Crystal record: MnAl2HfO6 (R3)

MnAl2HfO6 was modelled from MnTl2SnO6 (R3) by replacing Tl by Al, then replacing Sn by Hf.

How was it computed?
Our DFT code relaxed the cell in HSE06, with our DFT code's soft PAW datasets, plane waves to 420 eV, Gaussian smearing of 0.1 eV, and energies, forces and stresses corrected to twice the k-points along each axis by r2SCAN's change. A copy was also relaxed with r2SCAN (our DFT code) and the machine-learned potential MACE-MPA-0.

Computing times, on virtual CPUs of a shared Intel Xeon server
Method | k-points | One run
HSE06 (our DFT code) | 3×3×3 | 2.1 min on 1 CPU
r2SCAN (our DFT code) | 7×7×7 | 2 min on 2 CPUs
r2SCAN (our DFT code, second run) | 7×7×7 | 2.3 min on 1 CPU
HISS (our DFT code) | 3×3×3 | 2.1 min on 1 CPU
G0W0@r2SCAN (VASP) | 4×4×4 | not given
evGW0@r2SCAN (VASP) | 2×2×2 | not given
MACE-MPA-0 | n/a | under 1 s on 1 CPU
PBEsol+DMFT (w2dynamics) | 8×8×8 | not given
One run is the wall time to compute the 10-atom cell from scratch, at fixed geometry with those k-points, plus any analysis of its bands, orbitals and charges, which differs between methods. Semilocal runs correct the energies, forces and stresses of HSE06 (our DFT code) and HISS (our DFT code) for a coarse k-mesh, and a single run's time leaves them out. DMFT's k-points and times are for primitive cells, which can have fewer atoms, and one run covers its bands and all the iterations of its loop.

The formation energy's elemental references include antiferromagnetic fcc Mn. The HSE06 k-mesh is coarse, which can put its gap about 0.05 eV off. Bulk MnAl2HfO6 was computed with parallel spins. At its relaxed geometry under PBEsol, the lower of two antiparallel starts ends about 20 meV per magnetic atom lower, so the moment, gap and stability given are not the ground state's.

Where are the atoms?
The crystal is trigonal (R3). Its primitive cell in extended XYZ format, in Å:
10
Lattice="2.5442 1.4689 4.4163 -2.5442 1.4689 4.4163 0 -2.9378 4.4163" pbc="T T T"
O -0.596 1.505 7.39
O 1.601 -0.237 7.39
O -1.006 -1.269 7.39
O 0.513 -1.397 5.137
O -1.467 0.254 5.137
O 0.953 1.143 5.137
Mn 0 0 10.086
Hf 0 0 3.578
Al 0 0 13.048
Al 0 0 6.423

What is known of its stability?
At 0 K, PBEsol in our DFT code finds no imaginary vibration at the zone centre.

What does the calculation predict?
Method | Band gap (eV) | Formation energy (eV/atom) | Spin moment per atom (μB) | Volume per atom (Å³)
HSE06 | 4.91 | −2.972 | 0.50 | 9.90
r2SCAN | 3.39 | −3.097 | 0.50 | 9.90
MACE-MPA-0 | n/a | n/a | n/a | 10.42

The self-consistent evGW0@r2SCAN in the program VASP gives a band gap of 5.41 eV. Dynamical mean-field theory (PBEsol+DMFT in w2dynamics; U = 6.8 eV and J = 0.76 eV on Mn d; a static U of 8 eV on O p) describes the paramagnet at 600 K. Such results depend on U and J, and a gap is typically 0.6 eV off. The paramagnet is an insulator, whose states are 61% Mn d just below the gap and 0% just above. It has a gap of about 4.9 eV and unscreened d moments of up to 4.8 μB.